Relaxed structures: Ga2AlAs2Sb

In Ga2AlAs2Sb, every As atom was replaced by N or P. Each began in the structure of Ga2AlAs2Sb, and the atoms and the lattice relaxed within its symmetry.

Ga2AlP2Sb (P3m1), relaxed in PBE (VASP):
{"group": "P3m1", "cell": {"a": 4.059, "c": 9.964}, "sites": [["Al", "1a", 0, 0, 0.0004], ["Ga", "1b", "1/3", "2/3", 0.3111], ["Ga", "1c", "2/3", "1/3", 0.6872], ["P", "1a", 0, 0, 0.7609], ["P", "1b", "1/3", "2/3", 0.0719], ["Sb", "1c", "2/3", "1/3", 0.4185]]}

Ga2AlP2Sb (P3m1), held on the lattice of Ga2AlAs2Sb, relaxed in PBE (VASP):
{"group": "P3m1", "cell": {"a": 4.176, "c": 10.223}, "sites": [["Al", "1a", 0, 0, 0.0001], ["Ga", "1b", "1/3", "2/3", 0.3115], ["Ga", "1c", "2/3", "1/3", 0.6873], ["P", "1a", 0, 0, 0.7618], ["P", "1b", "1/3", "2/3", 0.0726], ["Sb", "1c", "2/3", "1/3", 0.4167]]}
